Relaxed structures: ZrIr2Zn

In ZrIr2Zn, one Ir atom in 16 was replaced by Ru, Pd or Au. All runs used one cell of 32 atoms, in which the atoms and the lattice relaxed.

ZrIr2Zn (Fm-3m), relaxed in HSE06:
{"group": "Fm-3m", "cell": {"a": 6.289}, "sites": [["Ir", "8c", 0.25, 0.25, 0.25], ["Zn", "4b", 0, 0, 0.5], ["Zr", "4a", 0, 0, 0]]}

Ru substituting for Ir in ZrIr2Zn (Fm-3m), 1 in 16, relaxed in r2SCAN:
{"group": "F-43m", "cell": {"a": 12.597}, "sites": [["Ir", "4b", 0, 0, 0.5], ["Ir", "4c", 0.25, 0.25, 0.25], ["Ir", "4d", 0.25, 0.25, 0.75], ["Ir", "24f", 0, 0, 0.2501], ["Ir", "24g", 0.0001, 0.25, 0.75], ["Ru", "4a", 0, 0, 0], ["Zn", "16e", 0.1243, 0.1243, 0.8757], ["Zn", "16e", 0.1249, 0.1249, 0.3751], ["Zr", "16e", 0.1241, 0.1241, 0.1241], ["Zr", "16e", 0.1249, 0.1249, 0.6249]]}

Ru substituting for Ir in ZrIr2Zn (Fm-3m), 1 in 16, relaxed in PBEsol:
{"group": "F-43m", "cell": {"a": 12.526}, "sites": [["Ir", "4b", 0, 0, 0.5], ["Ir", "4c", 0.25, 0.25, 0.25], ["Ir", "4d", 0.25, 0.25, 0.75], ["Ir", "24f", 0, 0, 0.2502], ["Ir", "24g", 0.0001, 0.25, 0.75], ["Ru", "4a", 0, 0, 0], ["Zn", "16e", 0.1243, 0.1243, 0.8757], ["Zn", "16e", 0.1249, 0.1249, 0.3751], ["Zr", "16e", 0.1241, 0.1241, 0.1241], ["Zr", "16e", 0.1249, 0.1249, 0.6249]]}

Ru substituting for Ir in ZrIr2Zn (Fm-3m), 1 in 16, relaxed in r2SCAN+SOC:
{"group": "F-43m", "cell": {"a": 12.599}, "sites": [["Ir", "4b", 0, 0, 0.5], ["Ir", "4c", 0.25, 0.25, 0.25], ["Ir", "4d", 0.25, 0.25, 0.75], ["Ir", "24f", 0, 0, 0.2501], ["Ir", "24g", 0.0001, 0.25, 0.75], ["Ru", "4a", 0, 0, 0], ["Zn", "16e", 0.1243, 0.1243, 0.8757], ["Zn", "16e", 0.1249, 0.1249, 0.3751], ["Zr", "16e", 0.1241, 0.1241, 0.1241], ["Zr", "16e", 0.1249, 0.1249, 0.6249]]}

Ru substituting for Ir in ZrIr2Zn (Fm-3m), 1 in 16, relaxed in HSE06:
{"group": "F-43m", "cell": {"a": 12.572}, "sites": [["Ir", "4b", 0, 0, 0.5], ["Ir", "4c", 0.25, 0.25, 0.25], ["Ir", "4d", 0.25, 0.25, 0.75], ["Ir", "24f", 0, 0, 0.2502], ["Ir", "24g", 0.0001, 0.25, 0.75], ["Ru", "4a", 0, 0, 0], ["Zn", "16e", 0.1242, 0.1242, 0.8758], ["Zn", "16e", 0.1249, 0.1249, 0.3751], ["Zr", "16e", 0.124, 0.124, 0.124], ["Zr", "16e", 0.1249, 0.1249, 0.6249]]}

Pd substituting for Ir in ZrIr2Zn (Fm-3m), 1 in 16, relaxed in r2SCAN:
{"group": "F-43m", "cell": {"a": 12.615}, "sites": [["Ir", "4b", 0, 0, 0.5], ["Ir", "4c", 0.25, 0.25, 0.25], ["Ir", "4d", 0.25, 0.25, 0.75], ["Ir", "24f", 0, 0, 0.2503], ["Ir", "24g", 0.0001, 0.25, 0.25], ["Pd", "4a", 0, 0, 0], ["Zn", "16e", 0.1249, 0.1249, 0.3751], ["Zn", "16e", 0.1251, 0.1251, 0.8749], ["Zr", "16e", 0.1247, 0.1247, 0.6247], ["Zr", "16e", 0.1253, 0.1253, 0.1253]]}

Pd substituting for Ir in ZrIr2Zn (Fm-3m), 1 in 16, relaxed in PBEsol:
{"group": "F-43m", "cell": {"a": 12.544}, "sites": [["Ir", "4b", 0, 0, 0.5], ["Ir", "4c", 0.25, 0.25, 0.25], ["Ir", "4d", 0.25, 0.25, 0.75], ["Ir", "24f", 0, 0, 0.2503], ["Ir", "24g", 0.0001, 0.25, 0.25], ["Pd", "4a", 0, 0, 0], ["Zn", "16e", 0.1249, 0.1249, 0.3751], ["Zn", "16e", 0.125, 0.125, 0.875], ["Zr", "16e", 0.1247, 0.1247, 0.6247], ["Zr", "16e", 0.1252, 0.1252, 0.1252]]}

Pd substituting for Ir in ZrIr2Zn (Fm-3m), 1 in 16, relaxed in r2SCAN+SOC:
{"group": "F-43m", "cell": {"a": 12.617}, "sites": [["Ir", "4b", 0, 0, 0.5], ["Ir", "4c", 0.25, 0.25, 0.25], ["Ir", "4d", 0.25, 0.25, 0.75], ["Ir", "24f", 0, 0, 0.2503], ["Ir", "24g", 0.0001, 0.25, 0.25], ["Pd", "4a", 0, 0, 0], ["Zn", "16e", 0.1248, 0.1248, 0.3752], ["Zn", "16e", 0.125, 0.125, 0.875], ["Zr", "16e", 0.1247, 0.1247, 0.6247], ["Zr", "16e", 0.1252, 0.1252, 0.1252]]}

Pd substituting for Ir in ZrIr2Zn (Fm-3m), 1 in 16, relaxed in HSE06:
{"group": "F-43m", "cell": {"a": 12.591}, "sites": [["Ir", "4b", 0, 0, 0.5], ["Ir", "4c", 0.25, 0.25, 0.25], ["Ir", "4d", 0.25, 0.25, 0.75], ["Ir", "24f", 0, 0, 0.2505], ["Ir", "24g", 0.0001, 0.25, 0.25], ["Pd", "4a", 0, 0, 0], ["Zn", "16e", 0.125, 0.125, 0.375], ["Zn", "16e", 0.1252, 0.1252, 0.8748], ["Zr", "16e", 0.1247, 0.1247, 0.6247], ["Zr", "16e", 0.1253, 0.1253, 0.1253]]}

Au substituting for Ir in ZrIr2Zn (Fm-3m), 1 in 16, relaxed in r2SCAN:
{"group": "F-43m", "cell": {"a": 12.642}, "sites": [["Au", "4a", 0, 0, 0], ["Ir", "4b", 0, 0, 0.5], ["Ir", "4c", 0.25, 0.25, 0.25], ["Ir", "4d", 0.25, 0.25, 0.75], ["Ir", "24f", 0, 0, 0.2505], ["Ir", "24g", 0, 0.25, 0.25], ["Zn", "16e", 0.1245, 0.1245, 0.3755], ["Zn", "16e", 0.1263, 0.1263, 0.8737], ["Zr", "16e", 0.1243, 0.1243, 0.6243], ["Zr", "16e", 0.1264, 0.1264, 0.1264]]}

Au substituting for Ir in ZrIr2Zn (Fm-3m), 1 in 16, relaxed in PBEsol:
{"group": "F-43m", "cell": {"a": 12.571}, "sites": [["Au", "4a", 0, 0, 0], ["Ir", "4b", 0, 0, 0.5], ["Ir", "4c", 0.25, 0.25, 0.25], ["Ir", "4d", 0.25, 0.25, 0.75], ["Ir", "24f", 0, 0, 0.2505], ["Ir", "24g", 0, 0.25, 0.75], ["Zn", "16e", 0.1245, 0.1245, 0.3755], ["Zn", "16e", 0.1261, 0.1261, 0.8739], ["Zr", "16e", 0.1244, 0.1244, 0.6244], ["Zr", "16e", 0.1264, 0.1264, 0.1264]]}

Au substituting for Ir in ZrIr2Zn (Fm-3m), 1 in 16, relaxed in r2SCAN+SOC:
{"group": "F-43m", "cell": {"a": 12.643}, "sites": [["Au", "4a", 0, 0, 0], ["Ir", "4b", 0, 0, 0.5], ["Ir", "4c", 0.25, 0.25, 0.25], ["Ir", "4d", 0.25, 0.25, 0.75], ["Ir", "24f", 0, 0, 0.2506], ["Ir", "24g", 0, 0.25, 0.75], ["Zn", "16e", 0.1245, 0.1245, 0.3755], ["Zn", "16e", 0.1261, 0.1261, 0.8739], ["Zr", "16e", 0.1243, 0.1243, 0.6243], ["Zr", "16e", 0.1263, 0.1263, 0.1263]]}

Au substituting for Ir in ZrIr2Zn (Fm-3m), 1 in 16, relaxed in HSE06:
{"group": "F-43m", "cell": {"a": 12.618}, "sites": [["Au", "4a", 0, 0, 0], ["Ir", "4b", 0, 0, 0.5], ["Ir", "4c", 0.25, 0.25, 0.25], ["Ir", "4d", 0.25, 0.25, 0.75], ["Ir", "24f", 0, 0, 0.2506], ["Ir", "24g", 0, 0.25, 0.75], ["Zn", "16e", 0.1245, 0.1245, 0.3755], ["Zn", "16e", 0.1262, 0.1262, 0.8738], ["Zr", "16e", 0.1244, 0.1244, 0.6244], ["Zr", "16e", 0.1265, 0.1265, 0.1265]]}
